Tetragonal BaMg2PtAu from first principles

The starting structure is a calculated one from the Open Quantum Materials Database.

We optimised the atoms and lattice with plane-wave r2SCAN in our DFT code, keeping the symmetry. For comparison we relaxed it with PBEsol (our DFT code), the machine-learned potential PET-MAD-S 1.6 and r2SCAN+D3(BJ) (our DFT code).

Computing times, on virtual CPUs of a shared AMD EPYC server
Method | k-points | One run
r2SCAN (our DFT code) | 9×9×9 | 83 s on 1 CPU
r2SCAN (VASP) | 9×9×9 | not given
PBEsol (our DFT code) | 9×9×9 | 48 s on 1 CPU
r2SCAN+D3(BJ) (our DFT code) | 9×9×9 | 2 min on 1 CPU
HSE06 (our DFT code) | 9×9×9 | 90 s on 8 CPUs
HSEsol (our DFT code) | 9×9×9 | 77 s on 8 CPUs
PET-MAD-S 1.6 | n/a | under 1 s on 1 CPU
One run is the wall time to compute the 5-atom cell from scratch, at fixed geometry with those k-points, plus any analysis of its bands, orbitals and charges, which differs between methods.

The density of states is a broadened average over interpolated bands, and can be 20% or more from the value at the Fermi level itself.

The crystal is tetragonal (I4mm). Its primitive cell in extended XYZ format, in Å:
5
Lattice="-4.4099 0 0 0 4.4099 0 2.205 -2.205 -6.1438" pbc="T T T"
Mg -2.205 0 -3.181
Mg 0 2.205 -3.181
Ba 0 0 -0.002
Pt 0 0 -4.724
Au -2.205 2.205 -1.449

At 0 K, PBEsol finds no imaginary vibration at the zone centre.

Formation energy (eV/atom): r2SCAN gives −0.740, PBEsol gives −0.656, PET-MAD-S 1.6 gives −0.767, r2SCAN+D3(BJ) gives −0.724
Volume per atom (Å³): r2SCAN gives 23.90, PBEsol gives 23.27, PET-MAD-S 1.6 gives 23.92, r2SCAN+D3(BJ) gives 23.37
Bulk modulus (GPa): PBEsol gives 60, PET-MAD-S 1.6 gives 57
Density of states at E_F (states/eV per atom): r2SCAN gives 0.40, PBEsol gives 0.41, r2SCAN+D3(BJ) gives 0.40
Shear modulus (GPa): PBEsol gives 21, PET-MAD-S 1.6 gives 23
Debye temperature from elasticity (K): PBEsol gives 187, PET-MAD-S 1.6 gives 196
Highest phonon at Γ (cm⁻¹): PBEsol gives 273, PET-MAD-S 1.6 gives 267

It has no band gap in r2SCAN. It has none in HSE06 or HSEsol either.